Relaxed structures: ZnGa3Al4

In ZnGa3Al4, every Al atom was replaced by Si, Ge or Y. Each began in the structure of ZnGa3Al4, and the atoms and the lattice relaxed within its symmetry.

ZnGa3Y4 (Imm2), unstable to distortion according to a learned potential, relaxed in PBEsol:
{"group": "Imm2", "cell": {"a": 6.21, "b": 10.157, "c": 5.794}, "sites": [["Ga", "2b", 0, 0.5, 0.5484], ["Ga", "4d", 0, 0.2704, 0.3121], ["Y", "4c", 0.2441, 0.5, 0.0348], ["Y", "4d", 0, 0.2359, 0.8169], ["Zn", "2a", 0, 0, 0.0854]]}

ZnGa3Si4 (Imm2), held on the lattice of ZnGa3Al4, relaxed in PBEsol:
{"group": "Imm2", "cell": {"a": 5.479, "b": 9.07, "c": 5.452}, "sites": [["Ga", "2b", 0, 0.5, 0.5047], ["Ga", "4d", 0, 0.2014, 0.3272], ["Si", "4c", 0.2323, 0.5, 0.0692], ["Si", "4d", 0, 0.2926, 0.8542], ["Zn", "2a", 0, 0, 0.9556]]}
